Relaxed structures: Li3Mg3Ag2

Biaxial strain was applied to Li3Mg3Ag2 in the (001) plane. Positive strain is tensile. Indices refer to the conventional cell of the ordered crystal (Amm2). On the hexagonal axes of the simpler crystal in which Li and Mg aren't told apart, (001) is of the type {10-10}. The atoms and the rest of the lattice relaxed, so that the only stress is the imposed one.

Li3Mg3Ag2 (Amm2), -1% biaxial strain in the (001) plane, relaxed in PBEsol (VASP):
{"group": "Amm2", "cell": {"a": 4.763, "b": 5.83, "c": 10.268}, "sites": [["Ag", "2a", 0, 0, 0.6659], ["Ag", "2b", 0.5, 0, 0.3367], ["Li", "2a", 0, 0, 0.1747], ["Li", "4e", 0.5, 0.2475, 0.5832], ["Mg", "2b", 0.5, 0, 0.8189], ["Mg", "4d", 0, 0.2443, 0.4187]]}

Li3Mg3Ag2 (Amm2), +1% biaxial strain in the (001) plane, relaxed in PBEsol (VASP):
{"group": "Amm2", "cell": {"a": 4.859, "b": 5.948, "c": 10.096}, "sites": [["Ag", "2a", 0, 0, 0.6646], ["Ag", "2b", 0.5, 0, 0.3396], ["Li", "2a", 0, 0, 0.1698], ["Li", "4e", 0.5, 0.2473, 0.5864], ["Mg", "2b", 0.5, 0, 0.8234], ["Mg", "4d", 0, 0.2433, 0.4149]]}

Li3Mg3Ag2 (Amm2), +2% biaxial strain in the (001) plane, relaxed in PBEsol (VASP):
{"group": "Amm2", "cell": {"a": 4.908, "b": 6.007, "c": 10.027}, "sites": [["Ag", "2a", 0, 0, 0.6639], ["Ag", "2b", 0.5, 0, 0.3409], ["Li", "2a", 0, 0, 0.1672], ["Li", "4e", 0.5, 0.2472, 0.5881], ["Mg", "2b", 0.5, 0, 0.8258], ["Mg", "4d", 0, 0.2428, 0.413]]}

Li3Mg3Ag2 (Amm2), +2% biaxial strain in the (001) plane, other dimensions held, relaxed in PBEsol (VASP):
{"group": "Amm2", "cell": {"a": 4.908, "b": 6.007, "c": 10.174}, "sites": [["Ag", "2a", 0, 0, 0.6649], ["Ag", "2b", 0.5, 0, 0.3403], ["Li", "2a", 0, 0, 0.1693], ["Li", "4e", 0.5, 0.2462, 0.5866], ["Mg", "2b", 0.5, 0, 0.8239], ["Mg", "4d", 0, 0.2429, 0.4142]]}
